Relaxed structures: Cd4SeTe3

In Cd4SeTe3, every Cd atom was replaced by Mg, Zn or Hg. Each began in the structure of Cd4SeTe3, and the atoms and the lattice relaxed within its symmetry.

Cd4SeTe3 (I-42m), relaxed in LDA (VASP):
{"group": "I-42m", "cell": {"a": 6.325, "c": 12.632}, "sites": [["Cd", "8i", 0.2393, 0.2393, 0.3793], ["Se", "2b", 0, 0, 0.5], ["Te", "2a", 0, 0, 0], ["Te", "4d", 0, 0.5, 0.25]]}

Cd4SeTe3 (I-42m), relaxed in r2SCAN+D3(BJ)-ATM (our DFT code):
{"group": "I-42m", "cell": {"a": 6.423, "c": 12.828}, "sites": [["Cd", "8i", 0.239, 0.239, 0.3794], ["Se", "2b", 0, 0, 0.5], ["Te", "2a", 0, 0, 0], ["Te", "4d", 0, 0.5, 0.25]]}

Cd4SeTe3 (I-42m), relaxed in HSE06 (VASP):
{"group": "I-42m", "cell": {"a": 6.459, "c": 12.908}, "sites": [["Cd", "8i", 0.2393, 0.2393, 0.3793], ["Se", "2b", 0, 0, 0.5], ["Te", "2a", 0, 0, 0], ["Te", "4d", 0, 0.5, 0.25]]}

Cd4SeTe3 (I-42m), relaxed in HISS+SOC (our DFT code):
{"group": "I-42m", "cell": {"a": 6.423, "c": 12.83}, "sites": [["Cd", "8i", 0.239, 0.239, 0.3793], ["Se", "2b", 0, 0, 0.5], ["Te", "2a", 0, 0, 0], ["Te", "4d", 0, 0.5, 0.25]]}

Mg4SeTe3 (I-42m), relaxed in LDA (VASP):
{"group": "I-42m", "cell": {"a": 6.26, "c": 12.481}, "sites": [["Mg", "8i", 0.2363, 0.2363, 0.3805], ["Se", "2b", 0, 0, 0.5], ["Te", "2a", 0, 0, 0], ["Te", "4d", 0, 0.5, 0.25]]}

Mg4SeTe3 (I-42m), relaxed in HSE06 (VASP):
{"group": "I-42m", "cell": {"a": 6.332, "c": 12.635}, "sites": [["Mg", "8i", 0.2365, 0.2365, 0.3804], ["Se", "2b", 0, 0, 0.5], ["Te", "2a", 0, 0, 0], ["Te", "4d", 0, 0.5, 0.25]]}

Mg4SeTe3 (I-42m), relaxed in HISS+SOC (our DFT code):
{"group": "I-42m", "cell": {"a": 6.326, "c": 12.618}, "sites": [["Mg", "8i", 0.2364, 0.2364, 0.3804], ["Se", "2b", 0, 0, 0.5], ["Te", "2a", 0, 0, 0], ["Te", "4d", 0, 0.5, 0.25]]}

Zn4SeTe3 (I-42m), relaxed in LDA (VASP):
{"group": "I-42m", "cell": {"a": 5.902, "c": 11.785}, "sites": [["Se", "2b", 0, 0, 0.5], ["Te", "2a", 0, 0, 0], ["Te", "4d", 0, 0.5, 0.25], ["Zn", "8i", 0.2378, 0.2378, 0.3796]]}

Zn4SeTe3 (I-42m), relaxed in HSE06 (VASP):
{"group": "I-42m", "cell": {"a": 6.032, "c": 12.052}, "sites": [["Se", "2b", 0, 0, 0.5], ["Te", "2a", 0, 0, 0], ["Te", "4d", 0, 0.5, 0.25], ["Zn", "8i", 0.238, 0.238, 0.3795]]}

Zn4SeTe3 (I-42m), relaxed in HISS+SOC (our DFT code):
{"group": "I-42m", "cell": {"a": 6.0, "c": 11.985}, "sites": [["Se", "2b", 0, 0, 0.5], ["Te", "2a", 0, 0, 0], ["Te", "4d", 0, 0.5, 0.25], ["Zn", "8i", 0.2378, 0.2378, 0.3796]]}

Hg4SeTe3 (I-42m), relaxed in LDA (VASP):
{"group": "I-42m", "cell": {"a": 6.364, "c": 12.712}, "sites": [["Hg", "8i", 0.2405, 0.2405, 0.3788], ["Se", "2b", 0, 0, 0.5], ["Te", "2a", 0, 0, 0], ["Te", "4d", 0, 0.5, 0.25]]}

Hg4SeTe3 (I-42m), relaxed in r2SCAN+D3(BJ)-ATM (our DFT code):
{"group": "I-42m", "cell": {"a": 6.449, "c": 12.875}, "sites": [["Hg", "8i", 0.2403, 0.2403, 0.3788], ["Se", "2b", 0, 0, 0.5], ["Te", "2a", 0, 0, 0], ["Te", "4d", 0, 0.5, 0.25]]}

Hg4SeTe3 (I-42m), relaxed in HSE06 (VASP):
{"group": "I-42m", "cell": {"a": 6.474, "c": 12.942}, "sites": [["Hg", "8i", 0.2407, 0.2407, 0.3786], ["Se", "2b", 0, 0, 0.5], ["Te", "2a", 0, 0, 0], ["Te", "4d", 0, 0.5, 0.25]]}

Hg4SeTe3 (I-42m), relaxed in HISS+SOC (our DFT code):
{"group": "I-42m", "cell": {"a": 6.399, "c": 12.81}, "sites": [["Hg", "8i", 0.2404, 0.2404, 0.3787], ["Se", "2b", 0, 0, 0.5], ["Te", "2a", 0, 0, 0], ["Te", "4d", 0, 0.5, 0.25]]}

Hg4SeTe3 (I-42m), held on the lattice of Cd4SeTe3, relaxed in r2SCAN (our DFT code):
{"group": "I-42m", "cell": {"a": 6.453, "c": 12.888}, "sites": [["Hg", "8i", 0.2403, 0.2403, 0.3788], ["Se", "2b", 0, 0, 0.5], ["Te", "2a", 0, 0, 0], ["Te", "4d", 0, 0.5, 0.25]]}

Hg4SeTe3 (I-42m), held on the lattice of Cd4SeTe3, relaxed in PBEsol (our DFT code):
{"group": "I-42m", "cell": {"a": 6.389, "c": 12.76}, "sites": [["Hg", "8i", 0.2403, 0.2403, 0.3788], ["Se", "2b", 0, 0, 0.5], ["Te", "2a", 0, 0, 0], ["Te", "4d", 0, 0.5, 0.25]]}

Hg4SeTe3 (I-42m), held on the lattice of Cd4SeTe3, relaxed in LDA (VASP):
{"group": "I-42m", "cell": {"a": 6.325, "c": 12.631}, "sites": [["Hg", "8i", 0.2404, 0.2404, 0.3788], ["Se", "2b", 0, 0, 0.5], ["Te", "2a", 0, 0, 0], ["Te", "4d", 0, 0.5, 0.25]]}

Hg4SeTe3 (I-42m), held on the lattice of Cd4SeTe3, relaxed in HSE06 (VASP):
{"group": "I-42m", "cell": {"a": 6.459, "c": 12.909}, "sites": [["Hg", "8i", 0.2406, 0.2406, 0.3787], ["Se", "2b", 0, 0, 0.5], ["Te", "2a", 0, 0, 0], ["Te", "4d", 0, 0.5, 0.25]]}

Hg4SeTe3 (I-42m), held on the lattice of Cd4SeTe3, relaxed in HISS+SOC (our DFT code):
{"group": "I-42m", "cell": {"a": 6.423, "c": 12.83}, "sites": [["Hg", "8i", 0.2404, 0.2404, 0.3787], ["Se", "2b", 0, 0, 0.5], ["Te", "2a", 0, 0, 0], ["Te", "4d", 0, 0.5, 0.25]]}
